Relaxed structures: Ge5SiN8

In Ge5SiN8, every Si atom was replaced by Sn or Hf. Each began in the structure of Ge5SiN8, and the atoms and the lattice relaxed within its symmetry.

Ge5SnN8 (I-4), relaxed in LDA (VASP):
{"group": "I-4", "cell": {"a": 6.859, "c": 6.93}, "sites": [["Ge", "2d", 0, 0.5, 0.75], ["Ge", "8g", 0.1153, 0.252, 0.1218], ["N", "8g", 0.0296, 0.7599, 0.3415], ["N", "8g", 0.0304, 0.7268, 0.8967], ["Sn", "2b", 0, 0, 0.5]]}

Ge5HfN8 (I-4), relaxed in LDA (VASP):
{"group": "I-4", "cell": {"a": 6.915, "c": 6.861}, "sites": [["Ge", "2d", 0, 0.5, 0.75], ["Ge", "8g", 0.1141, 0.2532, 0.1222], ["Hf", "2b", 0, 0, 0.5], ["N", "8g", 0.0314, 0.7282, 0.8946], ["N", "8g", 0.0316, 0.7604, 0.3432]]}
